Relaxed structures: SnGe3Se2S2

In SnGe3Se2S2, a fraction x of the Ge atoms was replaced by Pb. Every composition used one cell of 8 atoms with 3 of these sites, and the atoms and the lattice relaxed.

SnGe3Se2S2 (Pm), relaxed in PBEsol (VASP):
{"group": "Pm", "cell": {"a": 4.076, "b": 7.777, "c": 5.603, "beta": 92.0}, "sites": [["Ge", "1a", 0.4844, 0, 0.4806], ["Ge", "2c", 0.0317, 0.2467, 0.0064], ["S", "1a", 0.4365, 0, 0.0321], ["S", "1b", 0.4258, 0.5, 0.0173], ["Se", "2c", 0.969, 0.2366, 0.5187], ["Sn", "1b", 0.4841, 0.5, 0.5038]]}
